Relaxed structures: Ta3Ru4Al

In Ta3Ru4Al, one Al atom in 4 was replaced by Si, Zn or Ge. All runs used one cell of 32 atoms, in which the atoms and the lattice relaxed.

Ta3Ru4Al (P4/mmm), relaxed in HSE06:
{"group": "P4/mmm", "cell": {"a": 3.064, "c": 12.854}, "sites": [["Al", "1b", 0, 0, 0.5], ["Ru", "2h", 0.5, 0.5, 0.1432], ["Ru", "2h", 0.5, 0.5, 0.3828], ["Ta", "1a", 0, 0, 0], ["Ta", "2g", 0, 0, 0.2626]]}

Ta3Ru4Al (P4/mmm), relaxed in HISS:
{"group": "P4/mmm", "cell": {"a": 3.058, "c": 12.813}, "sites": [["Al", "1b", 0, 0, 0.5], ["Ru", "2h", 0.5, 0.5, 0.144], ["Ru", "2h", 0.5, 0.5, 0.3827], ["Ta", "1a", 0, 0, 0], ["Ta", "2g", 0, 0, 0.263]]}

Si substituting for Al in Ta3Ru4Al (P4/mmm), 1 in 4, relaxed in r2SCAN:
{"group": "I4/mmm", "cell": {"a": 6.117, "c": 25.855}, "sites": [["Al", "2b", 0, 0, 0.5], ["Al", "4c", 0, 0.5, 0], ["Ru", "16m", 0.2467, 0.2467, 0.0572], ["Ru", "16m", 0.2495, 0.2495, 0.3214], ["Si", "2a", 0, 0, 0], ["Ta", "4d", 0, 0.5, 0.25], ["Ta", "4e", 0, 0, 0.1195], ["Ta", "4e", 0, 0, 0.25], ["Ta", "4e", 0, 0, 0.3816], ["Ta", "8g", 0, 0.5, 0.1189]]}

Si substituting for Al in Ta3Ru4Al (P4/mmm), 1 in 4, relaxed in PBEsol:
{"group": "I4/mmm", "cell": {"a": 6.085, "c": 25.733}, "sites": [["Al", "2b", 0, 0, 0.5], ["Al", "4c", 0, 0.5, 0], ["Ru", "16m", 0.2465, 0.2465, 0.0572], ["Ru", "16m", 0.2493, 0.2493, 0.32], ["Si", "2a", 0, 0, 0], ["Ta", "4d", 0, 0.5, 0.25], ["Ta", "4e", 0, 0, 0.1202], ["Ta", "4e", 0, 0, 0.25], ["Ta", "4e", 0, 0, 0.3813], ["Ta", "8g", 0, 0.5, 0.1193]]}

Si substituting for Al in Ta3Ru4Al (P4/mmm), 1 in 4, relaxed in HSE06:
{"group": "I4/mmm", "cell": {"a": 6.104, "c": 25.822}, "sites": [["Al", "2b", 0, 0, 0.5], ["Al", "4c", 0, 0.5, 0], ["Ru", "16m", 0.2468, 0.2468, 0.0572], ["Ru", "16m", 0.2495, 0.2495, 0.3229], ["Si", "2a", 0, 0, 0], ["Ta", "4d", 0, 0.5, 0.25], ["Ta", "4e", 0, 0, 0.1189], ["Ta", "4e", 0, 0, 0.25], ["Ta", "4e", 0, 0, 0.382], ["Ta", "8g", 0, 0.5, 0.1185]]}

Si substituting for Al in Ta3Ru4Al (P4/mmm), 1 in 4, relaxed in HISS:
{"group": "I4/mmm", "cell": {"a": 6.087, "c": 25.784}, "sites": [["Al", "2b", 0, 0, 0.5], ["Al", "4c", 0, 0.5, 0], ["Ru", "16m", 0.2468, 0.2468, 0.0571], ["Ru", "16m", 0.2496, 0.2496, 0.3234], ["Si", "2a", 0, 0, 0], ["Ta", "4d", 0, 0.5, 0.25], ["Ta", "4e", 0, 0, 0.1185], ["Ta", "4e", 0, 0, 0.25], ["Ta", "4e", 0, 0, 0.3823], ["Ta", "8g", 0, 0.5, 0.1182]]}

Zn substituting for Al in Ta3Ru4Al (P4/mmm), 1 in 4, relaxed in r2SCAN:
{"group": "I4/mmm", "cell": {"a": 6.167, "c": 25.54}, "sites": [["Al", "2b", 0, 0, 0.5], ["Al", "4c", 0, 0.5, 0], ["Ru", "16m", 0.2483, 0.2483, 0.4409], ["Ru", "16m", 0.2494, 0.2494, 0.1805], ["Ta", "4d", 0, 0.5, 0.25], ["Ta", "4e", 0, 0, 0.1181], ["Ta", "4e", 0, 0, 0.25], ["Ta", "4e", 0, 0, 0.3809], ["Ta", "8g", 0, 0.5, 0.1191], ["Zn", "2a", 0, 0, 0]]}

Zn substituting for Al in Ta3Ru4Al (P4/mmm), 1 in 4, relaxed in PBEsol:
{"group": "I4/mmm", "cell": {"a": 6.146, "c": 25.347}, "sites": [["Al", "2b", 0, 0, 0.5], ["Al", "4c", 0, 0.5, 0], ["Ru", "16m", 0.2484, 0.2484, 0.4408], ["Ru", "16m", 0.2492, 0.2492, 0.1816], ["Ta", "4d", 0, 0.5, 0.25], ["Ta", "4e", 0, 0, 0.1184], ["Ta", "4e", 0, 0, 0.25], ["Ta", "4e", 0, 0, 0.3804], ["Ta", "8g", 0, 0.5, 0.1195], ["Zn", "2a", 0, 0, 0]]}

Zn substituting for Al in Ta3Ru4Al (P4/mmm), 1 in 4, relaxed in HSE06:
{"group": "I4/mmm", "cell": {"a": 6.149, "c": 25.529}, "sites": [["Al", "2b", 0, 0, 0.5], ["Al", "4c", 0, 0.5, 0], ["Ru", "16m", 0.248, 0.248, 0.4407], ["Ru", "16m", 0.2493, 0.2493, 0.1793], ["Ta", "4d", 0, 0.5, 0.25], ["Ta", "4e", 0, 0, 0.1179], ["Ta", "4e", 0, 0, 0.2499], ["Ta", "4e", 0, 0, 0.3811], ["Ta", "8g", 0, 0.5, 0.1188], ["Zn", "2a", 0, 0, 0]]}

Zn substituting for Al in Ta3Ru4Al (P4/mmm), 1 in 4, relaxed in HISS:
{"group": "I4/mmm", "cell": {"a": 6.143, "c": 25.387}, "sites": [["Al", "2b", 0, 0, 0.5], ["Al", "4c", 0, 0.5, 0], ["Ru", "16m", 0.2478, 0.2478, 0.4403], ["Ru", "16m", 0.2494, 0.2494, 0.1793], ["Ta", "4d", 0, 0.5, 0.25], ["Ta", "4e", 0, 0, 0.1177], ["Ta", "4e", 0, 0, 0.25], ["Ta", "4e", 0, 0, 0.3812], ["Ta", "8g", 0, 0.5, 0.1186], ["Zn", "2a", 0, 0, 0]]}

Ge substituting for Al in Ta3Ru4Al (P4/mmm), 1 in 4, relaxed in r2SCAN:
{"group": "I4/mmm", "cell": {"a": 6.127, "c": 25.895}, "sites": [["Al", "2b", 0, 0, 0.5], ["Al", "4c", 0, 0.5, 0], ["Ge", "2a", 0, 0, 0], ["Ru", "16m", 0.2487, 0.2487, 0.0579], ["Ru", "16m", 0.2497, 0.2497, 0.3211], ["Ta", "4d", 0, 0.5, 0.25], ["Ta", "4e", 0, 0, 0.1199], ["Ta", "4e", 0, 0, 0.25], ["Ta", "4e", 0, 0, 0.3812], ["Ta", "8g", 0, 0.5, 0.1193]]}

Ge substituting for Al in Ta3Ru4Al (P4/mmm), 1 in 4, relaxed in PBEsol:
{"group": "I4/mmm", "cell": {"a": 6.094, "c": 25.787}, "sites": [["Al", "2b", 0, 0, 0.5], ["Al", "4c", 0, 0.5, 0], ["Ge", "2a", 0, 0, 0], ["Ru", "16m", 0.2485, 0.2485, 0.0579], ["Ru", "16m", 0.2496, 0.2496, 0.32], ["Ta", "4d", 0, 0.5, 0.25], ["Ta", "4e", 0, 0, 0.1205], ["Ta", "4e", 0, 0, 0.2499], ["Ta", "4e", 0, 0, 0.3809], ["Ta", "8g", 0, 0.5, 0.1196]]}

Ge substituting for Al in Ta3Ru4Al (P4/mmm), 1 in 4, relaxed in HSE06:
{"group": "I4/mmm", "cell": {"a": 6.113, "c": 25.87}, "sites": [["Al", "2b", 0, 0, 0.5], ["Al", "4c", 0, 0.5, 0], ["Ge", "2a", 0, 0, 0], ["Ru", "16m", 0.2487, 0.2487, 0.0578], ["Ru", "16m", 0.2498, 0.2498, 0.3227], ["Ta", "4d", 0, 0.5, 0.25], ["Ta", "4e", 0, 0, 0.1193], ["Ta", "4e", 0, 0, 0.25], ["Ta", "4e", 0, 0, 0.3817], ["Ta", "8g", 0, 0.5, 0.1188]]}

Ge substituting for Al in Ta3Ru4Al (P4/mmm), 1 in 4, relaxed in HISS:
{"group": "I4/mmm", "cell": {"a": 6.098, "c": 25.809}, "sites": [["Al", "2b", 0, 0, 0.5], ["Al", "4c", 0, 0.5, 0], ["Ge", "2a", 0, 0, 0], ["Ru", "16m", 0.2487, 0.2487, 0.0578], ["Ru", "16m", 0.2498, 0.2498, 0.3232], ["Ta", "4d", 0, 0.5, 0.25], ["Ta", "4e", 0, 0, 0.1189], ["Ta", "4e", 0, 0, 0.25], ["Ta", "4e", 0, 0, 0.3819], ["Ta", "8g", 0, 0.5, 0.1186]]}
